Relaxed structures: MgZn4S3Se2

Biaxial strain was applied to MgZn4S3Se2 in the (0001) plane. Positive strain is tensile. Indices refer to the conventional cell of the ordered crystal (R3m). The atoms and the rest of the lattice relaxed, so that the only stress is the imposed one.

MgZn4S3Se2 (R3m), relaxed in PBEsol (VASP):
{"group": "R3m", "cell": {"a": 3.904, "c": 48.07}, "sites": [["Mg", "3a", 0, 0, 0.269], ["S", "3a", 0, 0, 0.4819], ["S", "3a", 0, 0, 0.6832], ["S", "3a", 0, 0, 0.9534], ["Se", "3a", 0, 0, 0.0831], ["Se", "3a", 0, 0, 0.2154], ["Zn", "3a", 0, 0, 0.0017], ["Zn", "3a", 0, 0, 0.1339], ["Zn", "3a", 0, 0, 0.5302], ["Zn", "3a", 0, 0, 0.7315]]}

MgZn4S3Se2 (R3m), relaxed in vdW-DF-cx (SIESTA):
{"group": "R3m", "cell": {"a": 3.962, "c": 48.69}, "sites": [["Mg", "3a", 0, 0, 0.269], ["S", "3a", 0, 0, 0.4819], ["S", "3a", 0, 0, 0.6831], ["S", "3a", 0, 0, 0.9531], ["Se", "3a", 0, 0, 0.0831], ["Se", "3a", 0, 0, 0.2157], ["Zn", "3a", 0, 0, 0.0017], ["Zn", "3a", 0, 0, 0.134], ["Zn", "3a", 0, 0, 0.5302], ["Zn", "3a", 0, 0, 0.7315]]}

MgZn4S3Se2 (R3m), -0.8% biaxial strain in the (0001) plane, relaxed in PBEsol (VASP):
{"group": "R3m", "cell": {"a": 3.873, "c": 48.33}, "sites": [["Mg", "3a", 0, 0, 0.2688], ["S", "3a", 0, 0, 0.482], ["S", "3a", 0, 0, 0.6834], ["S", "3a", 0, 0, 0.9536], ["Se", "3a", 0, 0, 0.0833], ["Se", "3a", 0, 0, 0.2155], ["Zn", "3a", 0, 0, 0.0016], ["Zn", "3a", 0, 0, 0.1338], ["Zn", "3a", 0, 0, 0.53], ["Zn", "3a", 0, 0, 0.7314]]}

MgZn4S3Se2 (R3m), -0.8% biaxial strain in the (0001) plane, relaxed in vdW-DF-cx (SIESTA):
{"group": "R3m", "cell": {"a": 3.93, "c": 48.964}, "sites": [["Mg", "3a", 0, 0, 0.7312], ["S", "3a", 0, 0, 0.0466], ["S", "3a", 0, 0, 0.3167], ["S", "3a", 0, 0, 0.518], ["Se", "3a", 0, 0, 0.7842], ["Se", "3a", 0, 0, 0.9167], ["Zn", "3a", 0, 0, 0.2687], ["Zn", "3a", 0, 0, 0.47], ["Zn", "3a", 0, 0, 0.8662], ["Zn", "3a", 0, 0, 0.9984]]}

MgZn4S3Se2 (R3m), -1.6% biaxial strain in the (0001) plane, relaxed in PBEsol (VASP):
{"group": "R3m", "cell": {"a": 3.841, "c": 48.598}, "sites": [["Mg", "3a", 0, 0, 0.2686], ["S", "3a", 0, 0, 0.4822], ["S", "3a", 0, 0, 0.6836], ["S", "3a", 0, 0, 0.9538], ["Se", "3a", 0, 0, 0.0835], ["Se", "3a", 0, 0, 0.2157], ["Zn", "3a", 0, 0, 0.0015], ["Zn", "3a", 0, 0, 0.1336], ["Zn", "3a", 0, 0, 0.5298], ["Zn", "3a", 0, 0, 0.7312]]}

MgZn4S3Se2 (R3m), -1.6% biaxial strain in the (0001) plane, relaxed in vdW-DF-cx (SIESTA):
{"group": "R3m", "cell": {"a": 3.898, "c": 49.246}, "sites": [["Mg", "3a", 0, 0, 0.2686], ["S", "3a", 0, 0, 0.4822], ["S", "3a", 0, 0, 0.6835], ["S", "3a", 0, 0, 0.9536], ["Se", "3a", 0, 0, 0.0835], ["Se", "3a", 0, 0, 0.216], ["Zn", "3a", 0, 0, 0.0015], ["Zn", "3a", 0, 0, 0.1337], ["Zn", "3a", 0, 0, 0.5298], ["Zn", "3a", 0, 0, 0.7311]]}

MgZn4S3Se2 (R3m), -2.4% biaxial strain in the (0001) plane, relaxed in PBEsol (VASP):
{"group": "R3m", "cell": {"a": 3.81, "c": 48.862}, "sites": [["Mg", "3a", 0, 0, 0.7316], ["S", "3a", 0, 0, 0.046], ["S", "3a", 0, 0, 0.3162], ["S", "3a", 0, 0, 0.5177], ["Se", "3a", 0, 0, 0.7842], ["Se", "3a", 0, 0, 0.9164], ["Zn", "3a", 0, 0, 0.269], ["Zn", "3a", 0, 0, 0.4704], ["Zn", "3a", 0, 0, 0.8666], ["Zn", "3a", 0, 0, 0.9986]]}

MgZn4S3Se2 (R3m), -2.4% biaxial strain in the (0001) plane, relaxed in vdW-DF-cx (SIESTA):
{"group": "R3m", "cell": {"a": 3.867, "c": 49.527}, "sites": [["Mg", "3a", 0, 0, 0.7316], ["S", "3a", 0, 0, 0.0462], ["S", "3a", 0, 0, 0.3164], ["S", "3a", 0, 0, 0.5176], ["Se", "3a", 0, 0, 0.7839], ["Se", "3a", 0, 0, 0.9164], ["Zn", "3a", 0, 0, 0.2691], ["Zn", "3a", 0, 0, 0.4704], ["Zn", "3a", 0, 0, 0.8665], ["Zn", "3a", 0, 0, 0.9987]]}

MgZn4S3Se2 (R3m), -2.4% biaxial strain in the (0001) plane, other dimensions held, relaxed in PBEsol (VASP):
{"group": "R3m", "cell": {"a": 3.81, "c": 48.07}, "sites": [["Mg", "3a", 0, 0, 0.7315], ["S", "3a", 0, 0, 0.0463], ["S", "3a", 0, 0, 0.3165], ["S", "3a", 0, 0, 0.5179], ["Se", "3a", 0, 0, 0.7842], ["Se", "3a", 0, 0, 0.9165], ["Zn", "3a", 0, 0, 0.2688], ["Zn", "3a", 0, 0, 0.4702], ["Zn", "3a", 0, 0, 0.8663], ["Zn", "3a", 0, 0, 0.9985]]}

MgZn4S3Se2 (R3m), -2.4% biaxial strain in the (0001) plane, other dimensions held, relaxed in vdW-DF-cx (SIESTA):
{"group": "R3m", "cell": {"a": 3.867, "c": 48.707}, "sites": [["Mg", "3a", 0, 0, 0.7313], ["S", "3a", 0, 0, 0.0464], ["S", "3a", 0, 0, 0.3166], ["S", "3a", 0, 0, 0.5179], ["Se", "3a", 0, 0, 0.784], ["Se", "3a", 0, 0, 0.9165], ["Zn", "3a", 0, 0, 0.2689], ["Zn", "3a", 0, 0, 0.4702], ["Zn", "3a", 0, 0, 0.8663], ["Zn", "3a", 0, 0, 0.9985]]}
